Trigonal Mg2InGa3O8 from first principles

This crystal was modelled from ZnGa2O4 (Fd-3m) by replacing Zn by Mg, then replacing 25% of the Ga by In in an ordered pattern.

Structure relaxed by PBE in the program VASP. Also run on that structure: the hybrid HSE06@PBE (GPAW). Relaxed separately: the machine-learned potential SevenNet-l3i5.

Computing times, on virtual CPUs of a shared server
Method | k-points | One run
PBE (VASP) | 5×5×5 | not given
HSE06@PBE (GPAW) | 3×3×3 | 3.3 min on 4 CPUs
SevenNet-l3i5 | n/a | 1.2 s on 1 CPU
One run is the wall time to compute the 14-atom cell from scratch, at fixed geometry with those k-points, plus any analysis of its bands, orbitals and charges, which differs between methods.

Band gap (eV): PBE gives 2.53, HSE06@PBE gives 4.04
Formation energy (eV/atom): PBE gives −2.049, SevenNet-l3i5 gives −2.044
Volume per atom (Å³): PBE gives 11.41, SevenNet-l3i5 gives 11.41
Bulk modulus (GPa): SevenNet-l3i5 gives 151
Harmonic-mean electron mass (m_e): PBE gives 0.268

In PBE the gap is direct; the valence edge is mainly O p.

At 0 K, SevenNet-l3i5 finds no imaginary vibration at the zone centre. Its PBE energy of mixing from MgGa2O4 and MgIn2O4 in the Fd-3m structure is +22 meV/atom.

The crystal is trigonal (R-3m). Its primitive cell in extended XYZ format, in Å:
14
Lattice="0 4.2747 4.2747 4.2747 0 4.2747 4.3398 4.3398 -0.0651" pbc="T T T"
O 5.369 3.36 5.19
O 5.449 5.449 7.375
O 7.408 7.408 7.425
O 7.408 5.4 5.416
O 3.36 3.36 3.181
O 3.36 5.369 5.19
O 5.4 7.408 5.416
O 5.319 5.319 3.231
Mg 4.32 4.32 -0.045
Mg 2.174 2.174 2.101
In 3.214 3.214 5.335
Ga 3.247 5.384 3.165
Ga 5.384 3.247 3.165
Ga 5.384 5.384 5.303

Mg has 4 O at 1.99 to 2.07 Å; In has 6 O at 2.16 Å; Ga has 6 O at 2.03 to 2.07 Å.